Crystal record: CaLaAgS3 (P21/m)

This crystal was modelled from CaLaAgTe3 (P21/m) by replacing Te by S.

We optimised the atoms and lattice with plane-wave r2SCAN in our DFT code, keeping the symmetry. We then ran the hybrid HSE06 (VASP) on the result.

Computing times, on virtual CPUs of a shared AMD EPYC server
Method | k-points | One run
r2SCAN (our DFT code) | 3×6×3 | 64 s on 1 CPU
rSCAN (VASP) | 3×6×3 | not given
TASK (VASP) | 3×6×3 | not given
HSE06 (VASP) | 2×3×2 | not given
HISS+SOC (our DFT code) | 2×3×2 | 5.8 min on 2 CPUs
One run is the wall time to compute the 12-atom cell from scratch, at fixed geometry with those k-points, plus any analysis of its bands, orbitals and charges, which differs between methods.

The formation energy's elemental references include the S8 molecule. For the thermal conductivity, force constants were fitted to randomly displaced supercells, with k-meshes of their own, for the phonons' Boltzmann equation with three-phonon, four-phonon and isotope scattering. The crystal is perfect, ordered and at its 0 K volume, and conduction and scattering by electrons are left out. With r2SCAN or PBEsol, half of about 90 measured crystals came within a fifth and nine in ten within a factor of 2, not counting the softest and most anharmonic, for which no value is given. Heat that tunnels between modes is added, by Wigner's formula. A learned potential lacks long-range dipole forces, and is typically 10 to 25% from DFT.

The crystal is monoclinic (P21/m). Its primitive cell in extended XYZ format, in Å:
12
Lattice="8.2073 0 -0.0517 0 3.9991 0 -1.9816 0 8.6196" pbc="T T T"
Ca 4.132 2.999 5.701
Ca 2.094 1 2.867
Ag 0.644 2.999 0.742
Ag 5.582 1 7.826
S 0.006 2.999 3.18
S 6.22 1 5.388
S 4.09 2.999 2.921
S 2.136 1 5.647
S 6.166 2.999 0.024
S 0.06 1 8.544
La 0.112 2.999 6.274
La 6.114 1 2.294

Band gap (eV): r2SCAN gives 1.58, HSE06 gives 2.13
Formation energy (eV/atom): r2SCAN gives −1.880
Volume per atom (Å³): r2SCAN gives 23.54
Mean lattice thermal conductivity at 300 K (W/(m K)): r2SCAN gives 1.58

In r2SCAN the valence edge is mainly S p and Ag d. Local-orbital LDA in the program CP2K disagrees on the band gap, giving 0.92 eV. TASK in the program GPAW has no result, as it didn't converge within the allowed steps.

At 0 K, r2SCAN finds no imaginary vibration at the zone centre.